Relaxed structures: NiSi

Films of NiSi with (001) faces were cut to different thicknesses. Each has the bulk's composition, and bare surfaces. The in-plane lattice was held at the bulk's, and all atoms relaxed.

NiSi (P213), relaxed in optPBE-vdW (VASP):
{"group": "P2_13", "cell": {"a": 4.545}, "sites": [["Ni", "4a", 0.1013, 0.8987, 0.3987], ["Si", "4a", 0.0959, 0.4041, 0.5959]]}

The (001) surface of NiSi (P213), 4.5 Å film, relaxed in optPBE-vdW (VASP):
8
Lattice="4.5454 0 0 0 4.5454 0 0 0 16.1367" pbc="T T F"
Si 2.917 2.981 6.608
Ni 0.698 3.86 6.782
Si 0.656 1.587 7.111
Ni 2.971 0.663 7.313
Ni 3.847 2.935 8.824
Si 1.617 3.859 9.026
Ni 1.575 1.587 9.355
Si 3.901 0.709 9.529

The (001) surface of NiSi (P213), 6.7 Å film, relaxed in optPBE-vdW (VASP):
12
Lattice="4.5454 0 0 0 4.5454 0 0 0 18.3713" pbc="T T F"
Si 2.969 3.064 6.464
Ni 0.676 3.944 6.7
Si 0.686 1.671 7.074
Ni 2.938 0.716 7.427
Ni 3.853 2.926 8.778
Si 1.617 3.827 8.801
Si 3.889 0.719 9.57
Ni 1.58 1.62 9.593
Ni 0.665 3.829 10.945
Si 2.959 2.875 11.297
Ni 2.948 0.602 11.671
Si 0.697 1.481 11.907

The (001) surface of NiSi (P213), 8.9 Å film, relaxed in optPBE-vdW (VASP):
16
Lattice="4.5454 0 0 0 4.5454 0 0 0 20.6059" pbc="T T F"
Si 2.955 3.057 6.388
Ni 0.642 3.92 6.641
Si 0.62 1.649 6.987
Ni 2.885 0.703 7.405
Ni 3.864 2.872 8.745
Si 1.595 3.762 8.72
Si 3.846 0.66 9.553
Ni 1.597 1.559 9.709
Ni 0.676 3.832 10.897
Si 2.972 2.932 11.053
Ni 2.954 0.6 11.861
Si 0.678 1.489 11.886
Ni 3.933 2.975 13.201
Si 1.653 3.922 13.619
Ni 1.63 1.647 13.965
Si 3.863 0.785 14.218
